Relaxed structures from a DFT study of Hf on Y's site in YOF (R-3m)

They can include metastable forms and reference structures, such as a clean host or a free molecule. Learned potentials proposed many of the starting structures, and made any amorphous part.

A periodic cell (F22HfO22Y21, charge +1), relaxed in r2SCAN:
66
Lattice="7.5924 -6.5752 0 -7.5924 -2.1917 6.2998 -1.8981 -7.6711 -6.2998" pbc="T T T"
F -0.032 -8.757 -5.597
Y 3.78 -13.143 -4.588
Y -1.902 -9.871 -4.584
Y 1.885 -9.86 -4.55
O 3.78 -10.988 -3.985
O -0.032 -10.948 -3.974
O 1.87 -7.652 -3.981
O -1.904 -7.668 -3.945
O 0 -13.151 -2.282
O -5.701 -9.864 -2.288
O 1.908 -9.866 -2.279
O 5.695 -9.851 -2.302
O -1.894 -9.686 -2.251
O -3.644 -6.661 -2.252
O -0.155 -6.666 -2.255
Hf -1.9 -7.671 -1.857
Y -3.818 -10.953 -1.715
Y 0.019 -10.951 -1.714
Y 3.823 -10.951 -1.716
Y -5.693 -7.691 -1.716
Y 1.901 -7.687 -1.717
Y 5.694 -7.656 -1.749
Y -0.016 -4.378 -1.723
F 1.95 -12.078 -0.726
F -5.704 -12.044 -0.676
F -1.907 -12.001 -0.713
F -7.59 -8.767 -0.675
F -3.778 -8.763 -0.707
F -0.01 -8.76 -0.699
F 3.803 -8.767 -0.686
F -1.895 -5.487 -0.708
F 1.844 -5.509 -0.727
F -0.005 -2.199 -0.683
F -1.898 -7.666 0.53
F -1.903 -14.25 0.686
F -3.819 -10.966 0.712
F 0.022 -10.989 0.678
F -5.694 -7.68 0.682
F 1.92 -7.663 0.698
F 5.716 -7.657 0.698
F -3.777 -4.37 0.694
F -0.001 -4.374 0.688
F 3.757 -4.384 0.687
Y -1.9 -12.057 1.738
Y -7.585 -8.763 1.713
Y -3.793 -8.765 1.723
Y 0.001 -8.764 1.716
Y 3.802 -8.764 1.745
Y -5.685 -5.483 1.741
Y -1.898 -5.482 1.727
Y 1.89 -5.479 1.751
O -1.893 -9.853 2.268
O 1.9 -9.862 2.287
O -7.587 -6.607 2.312
O -3.783 -6.584 2.281
O -0.014 -6.58 2.282
O 3.819 -6.551 2.322
O -1.868 -3.277 2.322
O -3.8 -8.772 4.003
O -0.003 -8.76 4.003
O -5.7 -5.484 4.004
O -1.908 -5.473 4.012
Y -3.801 -6.578 4.558
Y -0.009 -6.571 4.556
Y -5.706 -3.292 4.556
F -1.91 -7.667 5.63

A periodic cell (F22HfO22Y21, charge -1), relaxed in r2SCAN:
66
Lattice="7.5924 -6.5752 0 -7.5924 -2.1917 6.2998 -1.8981 -7.6711 -6.2998" pbc="T T T"
F -0.047 -8.754 -5.598
Y -1.94 -9.835 -4.575
Y 3.675 -13.082 -4.484
Y 1.89 -9.97 -4.472
O 3.905 -10.894 -4.057
O -0.129 -10.895 -3.999
O 1.859 -7.645 -3.978
O -1.899 -7.651 -3.917
O -5.699 -9.876 -2.283
O 5.702 -9.835 -2.3
O -0.101 -13.22 -2.221
O -1.92 -9.697 -2.246
O 1.913 -9.75 -2.214
O -3.574 -6.704 -2.175
O -0.149 -6.646 -2.235
Y 0.116 -11.022 -1.77
Y 3.724 -11.019 -1.788
Hf -1.863 -7.709 -1.845
Y -5.685 -7.575 -1.786
Y -3.821 -10.934 -1.698
Y 5.674 -7.667 -1.729
Y 1.89 -7.638 -1.704
Y -0.038 -4.369 -1.705
F -5.708 -12.043 -0.651
F -1.916 -11.991 -0.701
F -7.588 -8.787 -0.664
F -3.796 -8.769 -0.678
F -0.052 -8.758 -0.702
F 3.81 -8.753 -0.665
F 1.849 -5.477 -0.705
F -1.89 -5.445 -0.688
F -0.006 -2.202 -0.679
F 1.924 -12.067 -0.597
F -1.902 -7.646 0.52
F 3.755 -4.383 0.63
F -1.883 -14.251 0.678
F 0.026 -10.969 0.684
F -3.822 -10.94 0.705
F -5.707 -7.675 0.688
F 1.87 -7.676 0.68
F 5.724 -7.655 0.687
F -3.791 -4.393 0.697
F -0.009 -4.374 0.691
Y -1.86 -12.024 1.726
Y -7.596 -8.774 1.706
Y -3.828 -8.778 1.715
Y 3.793 -8.812 1.734
Y -0.001 -8.744 1.721
Y -1.887 -5.478 1.719
Y -5.69 -5.487 1.764
Y 1.973 -5.432 1.827
O 3.789 -6.702 2.249
O 1.878 -9.866 2.301
O -1.905 -9.817 2.27
O -7.577 -6.608 2.327
O -3.787 -6.587 2.281
O -0.032 -6.581 2.294
O -1.877 -3.291 2.322
O -3.802 -8.761 4.008
O -0.013 -8.773 4.019
O -5.697 -5.473 4.023
O -1.93 -5.465 4.018
Y -3.808 -6.569 4.558
Y -0.055 -6.59 4.586
Y -5.691 -3.268 4.583
F -1.937 -7.66 5.647

A periodic cell (F22HfO22Y21, atomic moments summing to 0.6 μB), relaxed in r2SCAN:
66
Lattice="7.5924 -6.5752 0 -7.5924 -2.1917 6.2998 -1.8981 -7.6711 -6.2998" pbc="T T T"
F -0.037 -8.755 -5.604
Y -1.923 -9.849 -4.585
Y 3.718 -13.106 -4.534
Y 1.888 -9.91 -4.518
O -0.086 -10.916 -3.991
O 3.859 -10.924 -4.036
O 1.862 -7.648 -3.989
O -1.907 -7.654 -3.931
O -0.063 -13.188 -2.259
O -5.703 -9.865 -2.292
O 1.908 -9.798 -2.257
O 5.695 -9.842 -2.306
O -1.902 -9.687 -2.247
O -3.597 -6.688 -2.211
O -0.153 -6.66 -2.247
Hf -1.878 -7.69 -1.853
Y 3.766 -10.988 -1.766
Y -5.688 -7.622 -1.765
Y 0.065 -10.985 -1.75
Y -3.821 -10.939 -1.714
Y 1.896 -7.66 -1.718
Y 5.68 -7.66 -1.743
Y -0.028 -4.371 -1.721
F -5.706 -12.039 -0.669
F -1.912 -11.992 -0.716
F -7.589 -8.771 -0.679
F -3.801 -8.77 -0.696
F -0.015 -8.769 -0.698
F 3.802 -8.765 -0.684
F -1.891 -5.458 -0.704
F 1.844 -5.489 -0.722
F -0.008 -2.198 -0.686
F 1.929 -12.066 -0.649
F -1.902 -7.657 0.502
F -1.896 -14.25 0.675
F -3.821 -10.952 0.701
F 0.02 -10.982 0.677
F -5.706 -7.675 0.678
F 1.895 -7.662 0.683
F 5.717 -7.653 0.686
F -3.783 -4.384 0.687
F -0.002 -4.372 0.685
F 3.752 -4.38 0.651
Y -1.878 -12.035 1.724
Y -7.595 -8.767 1.702
Y -3.813 -8.771 1.71
Y 0.001 -8.755 1.711
Y 3.796 -8.788 1.731
Y -5.69 -5.485 1.746
Y -1.892 -5.475 1.716
Y 1.928 -5.456 1.782
O 1.886 -9.863 2.286
O -1.9 -9.828 2.263
O -7.583 -6.609 2.317
O -3.783 -6.586 2.271
O -0.024 -6.58 2.277
O 3.797 -6.644 2.271
O -1.872 -3.281 2.317
O -3.803 -8.763 4
O -0.011 -8.765 4.008
O -5.699 -5.475 4.008
O -1.923 -5.467 4.007
Y -3.807 -6.569 4.552
Y -0.038 -6.579 4.566
Y -5.7 -3.276 4.563
F -1.929 -7.66 5.638

A periodic cell (F22HfO22Y21, atomic moments summing to 0.7 μB), relaxed in r2SCAN:
66
Lattice="7.5924 -6.5752 0 -7.5924 -2.1917 6.2998 -1.8981 -7.6711 -6.2998" pbc="T T T"
F -0.018 -8.783 -5.567
Y 3.821 -13.146 -4.512
Y -1.897 -9.89 -4.537
Y 1.877 -9.867 -4.52
O 3.742 -10.986 -3.971
O -1.906 -7.736 -3.955
O 1.886 -7.663 -3.958
O 1.922 -14.236 -3.942
O -0.036 -10.966 -3.93
O -5.712 -9.89 -2.267
O 1.924 -9.894 -2.264
O -0.013 -13.165 -2.246
O 5.698 -9.817 -2.246
O -1.888 -9.641 -2.191
O -3.751 -6.731 -2.166
O -0.042 -6.743 -2.172
Hf -1.899 -7.545 -1.86
Y 3.854 -11.008 -1.716
Y -3.796 -10.939 -1.67
Y 0.011 -10.939 -1.669
Y -5.722 -7.716 -1.668
Y 1.934 -7.724 -1.677
Y 5.702 -7.66 -1.701
Y -0.043 -4.431 -1.711
F 1.934 -12.068 -0.679
F -1.908 -12.003 -0.693
F 1.86 -5.51 -0.683
F -5.689 -12.048 -0.644
F -7.596 -8.793 -0.626
F -3.882 -8.838 -0.607
F 0.118 -8.848 -0.591
F 3.803 -8.804 -0.639
F -1.892 -5.514 -0.649
F 0.005 -2.229 -0.644
F -1.886 -7.696 0.487
F -1.886 -14.237 0.69
F 0.003 -11.046 0.736
F -5.718 -7.668 0.733
F 5.703 -7.683 0.727
F -3.758 -4.396 0.734
F -0.004 -4.408 0.725
F 3.752 -4.397 0.719
F -3.795 -11.013 0.761
F 1.951 -7.652 0.752
Y -3.792 -8.792 1.747
Y -0.001 -8.792 1.741
Y -1.893 -12.115 1.806
Y -7.621 -8.764 1.792
Y 3.807 -8.772 1.777
Y -5.671 -5.498 1.771
Y -1.891 -5.498 1.772
Y 1.901 -5.494 1.784
O -1.89 -9.857 2.306
O 1.896 -9.876 2.312
O -3.763 -6.612 2.314
O -0.019 -6.606 2.313
O -7.54 -6.599 2.35
O -1.863 -3.292 2.368
O 0.006 -8.775 4.048
O -5.686 -5.501 4.039
O -3.785 -8.782 4.051
O -1.903 -5.486 4.05
Y -3.8 -6.592 4.603
Y -0.009 -6.582 4.594
Y -5.705 -3.316 4.597
F -1.9 -7.669 5.685

A periodic cell (F22HfO22Y21, charge -1), relaxed in r2SCAN:
66
Lattice="7.5924 -6.5752 0 -7.5924 -2.1917 6.2998 -1.8981 -7.6711 -6.2998" pbc="T T T"
F -0.04 -8.785 -5.584
Y 3.762 -13.237 -4.497
Y 1.863 -9.878 -4.549
Y -1.997 -9.824 -4.489
O 3.763 -10.982 -3.991
O 1.86 -7.655 -3.959
O -1.838 -7.607 -4.005
O -0.034 -10.942 -3.949
O -0.027 -13.177 -2.253
O 1.902 -9.855 -2.289
O 5.677 -9.826 -2.312
O -5.8 -9.914 -2.217
O -1.766 -9.784 -2.16
O -0.225 -6.714 -2.198
O -3.681 -6.485 -2.167
Hf -2.127 -7.789 -1.939
Y -3.813 -10.867 -1.767
Y -5.623 -7.722 -1.758
Y 0.041 -10.989 -1.687
Y 3.797 -10.898 -1.691
Y 1.824 -7.686 -1.682
Y 5.664 -7.654 -1.732
Y -0.063 -4.423 -1.691
F -5.711 -12.057 -0.655
F 1.914 -12.067 -0.684
F -1.941 -12.011 -0.679
F 3.773 -8.755 -0.651
F 1.812 -5.515 -0.727
F -0.055 -2.219 -0.652
F 0.153 -8.89 -0.565
F -7.616 -8.775 -0.638
F -3.764 -8.74 -0.632
F -1.923 -5.305 -0.607
F -1.879 -7.656 0.473
F -1.91 -14.223 0.695
F -0.015 -11.065 0.744
F -3.839 -10.943 0.715
F -5.693 -7.675 0.69
F 5.674 -7.67 0.655
F 1.916 -7.633 0.737
F -3.865 -4.364 0.741
F 0.024 -4.375 0.721
F 3.715 -4.388 0.685
Y -1.934 -12.073 1.742
Y -7.585 -8.762 1.743
Y -0.002 -8.766 1.732
Y -1.921 -5.519 1.724
Y -3.823 -8.775 1.766
Y 3.85 -8.72 1.828
Y -5.706 -5.473 1.774
Y 1.842 -5.455 1.779
O 1.86 -9.86 2.326
O -1.918 -9.833 2.274
O -3.805 -6.6 2.301
O -0.044 -6.601 2.309
O 3.705 -6.502 2.305
O -1.904 -3.394 2.284
O -7.611 -6.624 2.356
O -3.824 -8.771 4.036
O -0.043 -8.761 4.047
O -5.722 -5.499 4.035
O -1.926 -5.484 4.035
Y -3.809 -6.564 4.595
Y -0.031 -6.566 4.599
Y -5.758 -3.309 4.604
F -1.934 -7.665 5.673

A periodic cell (F22HfO22Y21, charge -1), relaxed in r2SCAN:
66
Lattice="7.5924 -6.5752 0 -7.5924 -2.1917 6.2998 -1.8981 -7.6711 -6.2998" pbc="T T T"
F -0.021 -8.754 -5.624
Y -1.915 -9.893 -4.589
Y 1.85 -9.82 -4.568
Y 3.849 -13.093 -4.534
O -0.051 -10.952 -3.989
O 3.682 -10.928 -4.043
O -1.916 -7.767 -4.046
O 1.881 -7.636 -4.003
O -0.028 -13.129 -2.286
O -5.723 -9.865 -2.305
O 1.901 -9.872 -2.31
O -1.902 -9.629 -2.255
O 5.683 -9.774 -2.238
O -3.815 -6.736 -2.207
O 0 -6.738 -2.214
Hf -1.907 -7.436 -1.997
Y 3.869 -11.025 -1.794
Y -0.091 -4.446 -1.787
Y -3.791 -10.895 -1.709
Y -0.013 -10.894 -1.715
Y -5.751 -7.694 -1.707
Y 1.935 -7.712 -1.721
Y 5.691 -7.632 -1.727
F -5.701 -12.025 -0.693
F -1.919 -11.977 -0.733
F 1.925 -12.041 -0.717
F -7.62 -8.764 -0.671
F 3.78 -8.776 -0.674
F -1.91 -5.589 -0.671
F 1.847 -5.484 -0.717
F 0.001 -2.196 -0.681
F -3.899 -8.82 -0.632
F 0.106 -8.817 -0.619
F -1.897 -14.204 0.616
F -1.902 -7.701 0.593
F -3.805 -10.986 0.71
F -0.009 -11.004 0.685
F 5.679 -7.667 0.682
F -5.728 -7.643 0.686
F 1.933 -7.63 0.712
F -3.743 -4.379 0.674
F -0.046 -4.401 0.66
F 3.736 -4.373 0.664
Y -3.794 -8.774 1.71
Y -0.033 -8.778 1.7
Y 3.798 -8.74 1.733
Y -5.67 -5.461 1.72
Y -1.906 -5.49 1.745
Y 1.901 -5.475 1.736
Y -1.911 -12.141 1.803
Y -7.666 -8.707 1.77
O -1.905 -9.864 2.291
O 1.891 -9.847 2.268
O -3.785 -6.583 2.284
O -0.016 -6.577 2.279
O -7.511 -6.532 2.278
O 3.8 -6.544 2.31
O -1.886 -3.276 2.327
O -3.791 -8.75 4.017
O -0.005 -8.749 4.004
O -5.7 -5.472 4
O -1.913 -5.464 4.012
Y -0.018 -6.554 4.546
Y -3.823 -6.562 4.569
Y -5.719 -3.298 4.556
F -1.903 -7.639 5.647

A periodic cell (F44HfO44Y43, charge +1), relaxed in r2SCAN:
132
Lattice="-1.8981 -1.0959 12.5995 -11.3886 2.1917 -6.2998 3.7962 -10.9587 -6.2998" pbc="T T T"
O -7.593 -8.768 -10.234
O -5.852 -7.764 -8.55
O -7.593 -4.378 -8.596
Hf -7.593 -8.769 -8.156
Y -3.795 -8.789 -8.019
Y -5.715 -5.472 -8.021
F -1.9 -9.865 -6.988
F -7.593 -6.585 -7.013
F -3.844 -6.605 -7.03
F -9.488 -3.288 -6.992
F -7.591 -8.765 -5.793
F -3.791 -8.772 -5.621
F 0.009 -8.775 -5.617
F -9.489 -5.473 -5.623
F -5.697 -5.478 -5.624
F -1.918 -5.496 -5.633
F -7.611 -2.175 -5.604
F -9.514 1.11 -5.605
Y -5.692 -9.864 -4.59
Y -1.894 -9.866 -4.561
Y 1.894 -9.859 -4.593
Y -7.591 -6.575 -4.589
Y -3.801 -6.58 -4.571
Y -0.002 -6.578 -4.569
Y -9.489 -3.287 -4.558
Y -5.698 -3.286 -4.563
Y -7.598 0.003 -4.559
O -5.71 -7.682 -4.034
O -1.895 -7.675 -4.015
O 1.898 -7.702 -3.991
O -7.594 -4.385 -4.013
O -3.8 -4.388 -4.014
O -9.522 -1.081 -3.979
O -5.701 -1.093 -4.008
O 2.056 -9.951 -2.254
O -5.696 -9.861 -2.305
O -1.889 -9.87 -2.29
O -7.588 -6.578 -2.303
O -3.796 -6.583 -2.304
O 0.01 -6.581 -2.295
O -9.485 -3.282 -2.283
O -5.689 -3.289 -2.288
O -1.896 -3.29 -2.299
O -7.588 -0.004 -2.288
O -3.792 -0.001 -2.294
O -11.387 0.179 -2.249
Y -9.484 -7.672 -1.754
Y -1.891 -1.096 -1.753
Y -5.692 -7.672 -1.749
Y -1.895 -7.674 -1.741
Y 1.917 -7.66 -1.724
Y -7.588 -4.391 -1.736
Y -3.792 -4.39 -1.738
Y 0 -4.387 -1.747
Y -9.471 -1.088 -1.716
Y -5.683 -1.101 -1.732
F -7.592 -8.769 -0.684
F -3.795 -8.767 -0.687
F 0.049 -8.793 -0.729
F -9.487 -5.492 -0.681
F -5.686 -5.483 -0.681
F -1.895 -5.483 -0.688
F -7.586 -2.19 -0.68
F -3.78 -2.19 -0.678
F 0.002 -2.19 -0.685
F -9.5 1.1 -0.709
F 0.002 -10.96 0.674
F -9.487 -7.698 0.693
F -5.701 -7.677 0.686
F -1.878 -7.68 0.674
F -7.59 -4.402 0.698
F -3.779 -4.376 0.701
F 0.003 -4.376 0.684
F -9.487 -1.099 0.679
F -5.671 -1.093 0.699
F -1.873 -1.083 0.695
Y -7.587 -8.765 1.71
Y -3.795 -8.769 1.735
Y 0.006 -8.77 1.727
Y -9.488 -5.482 1.734
Y -5.69 -5.481 1.739
Y -1.892 -5.482 1.737
Y -11.39 -2.189 1.725
Y -7.588 -2.193 1.736
Y -3.789 -2.193 1.739
Y 0.002 -2.198 1.709
O -1.897 -9.863 2.284
O 1.917 -9.873 2.265
O -5.724 -9.844 2.318
O -7.59 -6.611 2.316
O -3.792 -6.58 2.288
O 0.004 -6.574 2.29
O -9.492 -3.291 2.285
O -5.688 -3.289 2.293
O -1.864 -3.274 2.318
O -11.388 0.018 2.264
O -7.591 0.001 2.284
O -3.763 0.016 2.317
O -3.803 -8.775 4.009
O 0.009 -8.771 3.995
O -5.704 -5.487 4.012
O -1.898 -5.475 4.01
O -11.393 -2.183 3.992
O -7.597 -2.19 4.01
O -3.799 -2.195 4.01
Y -11.388 0.006 4.544
Y -1.896 -9.862 4.556
Y -3.796 -6.58 4.562
Y 0.003 -6.579 4.561
Y -9.497 -3.277 4.561
Y -5.703 -3.293 4.566
Y -1.915 -3.282 4.579
Y -7.596 0.006 4.559
Y -3.795 -0.02 4.578
F 0.006 -10.96 5.615
F -1.894 -7.676 5.608
F -7.608 -4.387 5.611
F -3.795 -4.382 5.606
F 0 -4.338 5.574
F -9.505 -1.087 5.618
F -5.693 -1.093 5.612
F -1.883 -1.088 5.583
F 0.005 -6.574 6.98
F -5.704 -3.29 6.98
F -1.9 -3.288 6.973
F -7.612 0.005 6.994
Y -3.802 -4.387 8.028
Y -5.698 -1.098 8.031
Y -1.897 -1.097 8.006
O -1.902 -5.485 8.576
O -3.795 -2.192 8.577
O -1.894 -1.094 10.291

A periodic cell (F44HfO44Y43, charge -1), relaxed in r2SCAN:
132
Lattice="-1.8981 -1.0959 12.5995 -11.3886 2.1917 -6.2998 3.7962 -10.9587 -6.2998" pbc="T T T"
O -7.589 -8.764 -10.232
O -7.59 -4.351 -8.602
O -5.837 -7.733 -8.55
Hf -7.56 -8.784 -8.169
Y -3.798 -8.775 -8.018
Y -5.745 -5.449 -8.023
F -1.913 -9.859 -7.001
F -3.859 -6.594 -7.035
F -7.585 -6.534 -6.99
F -9.484 -3.253 -6.981
F -7.601 -8.749 -5.801
F -0.009 -8.765 -5.692
F -3.827 -8.769 -5.645
F -9.503 -5.455 -5.61
F -1.939 -5.47 -5.645
F -5.704 -5.446 -5.619
F -7.608 -2.161 -5.595
F -9.519 1.127 -5.609
Y -5.69 -9.854 -4.594
Y -7.61 -6.565 -4.608
Y -3.83 -6.557 -4.575
Y -9.503 -3.282 -4.582
Y -5.701 -3.27 -4.561
Y -7.607 0.014 -4.562
Y -1.817 -9.815 -4.502
Y 1.782 -9.788 -4.505
Y -0.005 -6.668 -4.508
O -1.998 -7.616 -4.063
O 2.005 -7.596 -4.076
O -5.736 -7.671 -4.041
O -7.602 -4.372 -4.017
O -3.809 -4.364 -4.007
O -9.527 -1.072 -3.991
O -5.707 -1.08 -4.007
O -5.718 -9.846 -2.315
O -7.599 -6.564 -2.306
O -3.814 -6.572 -2.306
O -9.499 -3.273 -2.297
O -5.701 -3.279 -2.288
O -1.913 -3.267 -2.294
O -7.603 0.002 -2.292
O -3.799 0.004 -2.304
O -11.405 0.159 -2.264
O 2.122 -9.983 -2.183
O -1.997 -9.914 -2.246
O -0.003 -6.463 -2.249
Y 0.001 -10.85 -1.798
Y -5.688 -7.659 -1.755
Y -1.818 -7.716 -1.803
Y 1.811 -7.716 -1.803
Y -9.493 -7.667 -1.738
Y -7.597 -4.381 -1.745
Y -3.792 -4.398 -1.739
Y -0.008 -4.35 -1.749
Y -9.497 -1.084 -1.732
Y -5.69 -1.088 -1.724
Y -1.901 -1.077 -1.739
F -7.589 -8.763 -0.691
F -3.828 -8.755 -0.677
F -9.488 -5.473 -0.695
F -5.7 -5.476 -0.686
F -1.917 -5.462 -0.679
F -7.619 -2.182 -0.703
F -3.792 -2.189 -0.686
F 0.01 -2.166 -0.686
F -9.532 1.113 -0.736
F 0.015 -8.768 -0.611
F -0.011 -10.951 0.683
F -9.468 -7.694 0.675
F -5.719 -7.662 0.684
F -1.906 -7.664 0.685
F -7.579 -4.377 0.672
F -3.804 -4.392 0.691
F -0.006 -4.359 0.682
F -9.506 -1.075 0.655
F -5.713 -1.105 0.666
F -1.861 -1.091 0.679
Y -3.807 -8.752 1.719
Y -0.005 -8.759 1.73
Y -7.613 -8.749 1.71
Y -5.701 -5.472 1.748
Y -1.904 -5.481 1.724
Y -9.464 -5.443 1.727
Y -11.413 -2.19 1.716
Y -7.596 -2.159 1.733
Y -3.804 -2.221 1.734
Y -0.017 -2.176 1.703
O -3.795 -0.119 2.234
O -11.404 0.034 2.25
O -1.912 -9.854 2.28
O 1.907 -9.861 2.268
O -5.733 -9.832 2.312
O -7.581 -6.599 2.313
O -3.807 -6.571 2.292
O -0.012 -6.561 2.29
O -9.501 -3.253 2.273
O -5.718 -3.287 2.291
O -1.863 -3.281 2.303
O -7.61 0.012 2.278
O -3.814 -8.765 4.003
O 0.001 -8.758 3.999
O -5.71 -5.47 4.021
O -1.919 -5.47 4.008
O -11.392 -2.16 3.981
O -7.609 -2.189 4.009
O -3.816 -2.196 4.006
Y -11.397 0.022 4.529
Y -1.906 -9.856 4.553
Y -3.81 -6.568 4.576
Y -0.019 -6.563 4.57
Y -9.511 -3.282 4.553
Y -5.704 -3.263 4.567
Y -1.946 -3.254 4.567
Y -7.632 -0.001 4.558
F -0.006 -10.947 5.603
F -1.907 -7.667 5.602
F -7.613 -4.367 5.625
F -3.806 -4.368 5.614
F -0.015 -4.317 5.555
F -9.533 -1.081 5.629
F -5.72 -1.098 5.629
F -1.904 -1.11 5.6
F 0 -6.525 6.946
F -5.709 -3.286 6.99
F -1.912 -3.288 6.973
F -7.634 0.013 7.002
Y -3.797 -4.392 8.033
Y -5.697 -1.089 8.012
Y -1.914 -1.081 7.985
O -1.911 -5.473 8.573
O -3.801 -2.182 8.576
O -1.904 -1.082 10.287

A periodic cell (F44HfO44Y43, atomic moments summing to 0.6 μB), relaxed in r2SCAN:
132
Lattice="-1.8981 -1.0959 12.5995 -11.3886 2.1917 -6.2998 3.7962 -10.9587 -6.2998" pbc="T T T"
O -7.592 -8.763 -10.23
O -7.596 -4.367 -8.598
O -5.842 -7.75 -8.548
Hf -7.57 -8.779 -8.158
Y -3.794 -8.779 -8.019
Y -5.732 -5.458 -8.022
F -1.906 -9.861 -6.994
F -7.587 -6.557 -7.001
F -3.851 -6.597 -7.032
F -9.49 -3.277 -6.992
F -7.596 -8.757 -5.806
F -0.004 -8.767 -5.654
F -3.806 -8.769 -5.632
F -9.496 -5.465 -5.62
F -5.7 -5.461 -5.621
F -1.926 -5.482 -5.639
F -7.613 -2.168 -5.601
F -9.518 1.118 -5.607
Y -5.692 -9.858 -4.592
Y -7.602 -6.566 -4.598
Y -3.815 -6.567 -4.574
Y -9.497 -3.285 -4.574
Y -5.699 -3.276 -4.563
Y -7.602 0.01 -4.563
Y -1.861 -9.842 -4.534
Y 1.826 -9.817 -4.538
Y -0.004 -6.615 -4.542
O -5.724 -7.675 -4.04
O -1.947 -7.643 -4.038
O 1.962 -7.631 -4.043
O -7.599 -4.377 -4.015
O -3.804 -4.375 -4.011
O -9.526 -1.075 -3.988
O -5.704 -1.085 -4.008
O -5.707 -9.853 -2.31
O -1.95 -9.89 -2.273
O -7.595 -6.572 -2.305
O -3.805 -6.577 -2.305
O -0.001 -6.516 -2.277
O -9.492 -3.279 -2.294
O -5.697 -3.283 -2.289
O -1.904 -3.276 -2.296
O -7.594 0.001 -2.292
O -3.797 0.005 -2.299
O -11.392 0.17 -2.253
O 2.102 -9.975 -2.211
Y 0.003 -10.904 -1.766
Y -5.692 -7.665 -1.753
Y -1.86 -7.692 -1.77
Y 1.856 -7.695 -1.771
Y -9.49 -7.67 -1.744
Y -7.593 -4.387 -1.742
Y -3.793 -4.39 -1.739
Y -0.004 -4.367 -1.748
Y -9.48 -1.09 -1.727
Y -5.686 -1.094 -1.73
Y -1.899 -1.084 -1.744
F -7.593 -8.765 -0.688
F -3.811 -8.759 -0.684
F 0.025 -8.777 -0.655
F -9.489 -5.482 -0.69
F -5.693 -5.478 -0.685
F -1.907 -5.473 -0.685
F -7.604 -2.186 -0.694
F -3.787 -2.188 -0.682
F 0.003 -2.176 -0.685
F -9.509 1.104 -0.719
F -0.005 -10.953 0.678
F -9.483 -7.698 0.686
F -5.709 -7.669 0.683
F -1.895 -7.67 0.68
F -7.585 -4.389 0.683
F -3.79 -4.385 0.695
F -0.003 -4.368 0.682
F -9.496 -1.088 0.666
F -5.698 -1.099 0.68
F -1.869 -1.08 0.691
Y -7.602 -8.755 1.709
Y -3.801 -8.759 1.727
Y 0 -8.764 1.729
Y -9.474 -5.461 1.729
Y -5.696 -5.476 1.743
Y -1.899 -5.481 1.731
Y -11.401 -2.187 1.72
Y -7.593 -2.177 1.735
Y -3.797 -2.208 1.735
Y -0.012 -2.184 1.707
O -1.904 -9.856 2.283
O 1.913 -9.866 2.267
O -5.729 -9.838 2.315
O -7.584 -6.604 2.315
O -3.801 -6.575 2.29
O -0.004 -6.567 2.29
O -9.498 -3.27 2.278
O -5.704 -3.289 2.291
O -1.864 -3.279 2.313
O -3.789 -0.069 2.267
O -11.398 0.03 2.255
O -7.601 0.008 2.278
O -3.807 -8.768 4.006
O 0.005 -8.764 3.997
O -5.707 -5.475 4.017
O -1.909 -5.471 4.009
O -11.395 -2.169 3.985
O -7.605 -2.188 4.008
O -3.806 -2.191 4.009
Y -11.394 0.015 4.536
Y -1.9 -9.858 4.554
Y -3.803 -6.572 4.567
Y -0.008 -6.569 4.565
Y -9.507 -3.281 4.556
Y -5.704 -3.273 4.566
Y -1.931 -3.265 4.574
Y -7.614 0.002 4.56
F -0.005 -10.95 5.617
F -1.9 -7.67 5.606
F -7.612 -4.376 5.617
F -3.801 -4.373 5.61
F -0.006 -4.326 5.563
F -9.52 -1.084 5.622
F -5.702 -1.088 5.617
F -1.899 -1.101 5.595
F 0.001 -6.544 6.96
F -5.707 -3.284 6.983
F -1.906 -3.288 6.974
F -7.622 0.011 6.997
Y -3.801 -4.386 8.03
Y -5.697 -1.091 8.02
Y -1.909 -1.088 7.996
O -1.907 -5.478 8.572
O -3.798 -2.185 8.578
O -1.902 -1.087 10.291
